W2Ti2S7Se (Cm)

This crystal was derived from W2Mo2S7Se (Cm; itself made from MoS2 by substitution) by replacing Mo by Ti.

PBE+D3(BJ): plane-wave DFT (VASP), gave the structure

Computing times, on virtual CPUs of a shared server
Method | k-points | One run
PBE+D3(BJ) (VASP) | 10×6×10 | 4.4 min on 8 CPUs
One run is the wall time to compute the 12-atom cell from scratch, at fixed geometry with those k-points, plus any analysis of its bands, orbitals and charges, which differs between methods.

The density of states is a broadened average over interpolated bands, and can be 20% or more from the value at the Fermi level itself. The formation energy's elemental references include the S8 molecule.

Property | PBE+D3(BJ)
Formation energy (eV/atom) | −1.008
Volume per atom (Å³) | 18.14
Density of states within 0.4 eV of E_F (states/eV per atom) | 0.51

It has no band gap in PBE+D3(BJ), and the states at the Fermi level are mainly W d, Ti d and S p.

The crystal is monoclinic (Cm). Its primitive cell in POSCAR format:
W2Ti2S7Se
1.0
0 3.2156 0
-5.6522 0 -0.0022
2.8283 -1.6078 11.9752
S Se Ti W
7 1 2 2
Direct
0.1891 0.8576 0.3783
0.8107 0.14 0.6215
0.9373 0.2673 0.8747
0.6925 0.3598 0.3851
0.3093 0.6423 0.6187
0.562 0.2306 0.124
0.4389 0.7724 0.8778
0.057 0.7264 0.114
0.874 0.551 0.7479
0.1276 0.4468 0.2552
0.3742 0.0325 0.7483
0.6273 0.9733 0.2546